Orthorhombic Sc2Sn5Ge from first principles

Sc2Sn5Ge was derived from EuGe3 (P63/mmc) by replacing Eu by Sc, then replacing 83.3% of the Ge by Sn in an ordered pattern.

Method
We optimised the atoms and lattice with plane-wave r2SCAN in VASP, keeping the symmetry. We then ran MVS (VASP) on the result. For comparison we relaxed it with PBEsol (VASP) and the machine-learned potential PET-MAD-S 1.6.

Computing times, on virtual CPUs of a shared Intel Xeon server
Method | k-points | One run
r2SCAN (VASP) | 8×8×8 | not given
r2SCAN (GPAW) | 8×8×8 | 6.2 min on 8 CPUs
PBEsol (VASP) | 8×8×8 | not given
MVS (VASP) | 8×8×8 | not given
PET-MAD-S 1.6 | n/a | under 1 s on 1 CPU
One run is the wall time to compute the 8-atom cell from scratch, at fixed geometry with those k-points, plus any analysis of its bands, orbitals and charges, which differs between methods.

MVS is the meta-GGA “made very simple”, a forerunner of SCAN. The density of states is a broadened average over interpolated bands, and can be 20% or more from the value at the Fermi level itself.

Structure
{"space_group": "Amm2 (No. 38)", "abc_angstrom": [5.772, 5.996, 11.285], "angles": [90, 90, 90], "sites": [["Sn", "4e", 0.5, 0.2465, 0.0422], ["Sn", "4d", 0, 0.2537, 0.4532], ["Sn", "2b", 0.5, 0, 0.7706], ["Ge", "2a", 0, 0, 0.2468], ["Sc", "2b", 0.5, 0, 0.2944], ["Sc", "2a", 0, 0, 0.6974]]}

Properties
Formation energy (eV/atom): r2SCAN gives −0.231, PBEsol gives −0.325, PET-MAD-S 1.6 gives −0.254
Volume per atom (Å³): r2SCAN gives 24.41, PBEsol gives 23.24, PET-MAD-S 1.6 gives 24.35
Bulk modulus (GPa): PET-MAD-S 1.6 gives 58
Density of states within 0.4 eV of E_F (states/eV per atom): r2SCAN gives 0.40, PBEsol gives 0.51, MVS gives 0.31

It has no band gap in r2SCAN, and the states at the Fermi level are mainly Sc d and Sn p.

Stability
At 0 K, PET-MAD-S 1.6 finds a vibration that is very soft or unstable.